Tetragonal Mg4SSeTe2 from first principles

This crystal was modelled from Cd4SSeTe2 (P4/mmm; itself made from CdS by substitution) by replacing Cd by Mg, then rearranging the Se and Te atoms into a pattern of space group P4mm.

We optimised the atoms and lattice with plane-wave PBE in VASP, keeping the symmetry. We then ran the hybrid HSE06 (VASP) and r2SCAN+D4 (VASP) on the result. For comparison we relaxed it with the machine-learned potential MACE-MPA-0.

Computing times, on virtual CPUs of a shared server
Method | k-points | One run
PBE (VASP) | 9×9×3 | 67 s on 1 CPU
r2SCAN+D4 (VASP) | 9×9×3 | 7.5 min on 1 CPU
HSE06 (VASP) | 5×5×2 | 3.9 min on 4 CPUs
MACE-MPA-0 | n/a | under 1 s on 1 CPU
One run is the wall time to compute the 8-atom cell from scratch, at fixed geometry with those k-points, plus any analysis of its bands, orbitals and charges, which differs between methods.

A machine-learned potential finds that this structure, once disturbed, distorts and gains at least 18 meV per atom. The HSE06 k-mesh misses a band edge, which was reached by a step of 0.42 eV along the PBE bands. Spin-orbit coupling is left out of the properties listed below, though the crystal holds Te. The formation energy's elemental references include the S8 molecule.

The crystal is tetragonal (P4mm). Its primitive cell in POSCAR format:
Mg4SSeTe2
1.0
4.0415 0 0
0 4.0415 0
0 0 11.4002
S Te Mg Se
1 2 4 1
Direct
0 0 0.0092
0 0 0.4938
0.5 0.5 0.7549
0 0 0.7874
0.5 0.5 0.0081
0 0 0.2329
0.5 0.5 0.476
0.5 0.5 0.2377

Property | Method and value
Band gap (eV) | PBE gives 0.97, HSE06 gives 1.70, r2SCAN+D4 gives 1.52
Formation energy (eV/atom) | PBE gives −1.017, MACE-MPA-0 gives −1.034
Volume per atom (Å³) | PBE gives 23.28, MACE-MPA-0 gives 23.92
Harmonic-mean electron mass (m_e) | PBE gives 0.268, r2SCAN+D4 gives 0.286

In PBE the gap is indirect; the valence edge is mainly Te p; the conduction edge is mainly Mg s.

At 0 K, MACE-MPA-0 finds it unstable, with imaginary vibration at the zone centre (down to 89i cm⁻¹).